Magnetic moments of ErNi9Ge4 (I4/mcm)

The starting structure is that of CeNi9Ge4 (I4/mcm), with Ce replaced by Er.

VASP relaxed the atoms and the lattice in PBE, with PBE PAW potentials (Ni_pv, Ge_d, Er_3), a 520 eV cutoff, Gaussian smearing of 0.1 eV and 5×5×5 k-points along the computed cell's own vectors. The spins are collinear and spin–orbit coupling is left out, so no moment has an orbital part. An atom's moment is the part within a sphere round it, so the atoms' moments needn't add up to the cell's.

Computing times, on virtual CPUs of a shared Intel Xeon server
Method | k-points | Work | Runs | Total CPU time
PBE (VASP) | 5×5×5 | 1 cell of 28 atoms, relaxed | 2 | 3.7 h
A total includes any relaxation, mostly from another method's geometry, and further runs for band edges, spin states, other properties or references, whose cells and meshes can differ.

The 4f electrons of Er are frozen in the core, as in Er³⁺, so no computed moment includes theirs. By Hund's rules the free ion has 9 μB, from spin and orbit together, and a crystal's field can lower that. The PBE formation energy is against the pure elements, each relaxed by the same method, and has no fitted corrections. In a test on known compounds, such values lay typically 0.05 eV per atom from measured enthalpies, and over 0.18 in one case of ten. It doesn't show whether the crystal is stable against other compounds.

Property | Method and value
Net spin moment of the 28-atom cell, without the 4f electrons of Er | PBE gives 0.00 μB
Formation energy | PBE gives −0.377 eV/atom
Volume | PBE gives 13.08 Å³ per atom

In PBE the state given has no atom with a moment of 0.1 μB or more, and no gap or one of under 0.1 eV. Its spins started with sizes of 1.5 μB on Ni. The crystal was relaxed from a start with parallel spins. No antiparallel start was tried, and one might keep its moments. The relaxation kept the symmetry of the atoms and their starting spins. Any distortions of under 0.02 Å were then averaged out.

The crystal is tetragonal, I4/mcm (No. 140), with a = 7.901 Å, c = 11.733 Å. These and the sites are of the conventional cell, and the computed one has 28 atoms.

Element | Site | Position | Spin moment in PBE, without the 4f electrons of Er (μB)
Ni | 16l | 0.1272, 0.3728, 0.1819 | 0.00
Ni | 16k | 0.0688, 0.2018, 0 | 0.00
Ni | 4d | 0, 1/2, 0 | 0.00
Ge | 16l | 0.3278, 0.1722, 0.1228 | 0.00
Er | 4a | 0, 0, 1/4 | 0.00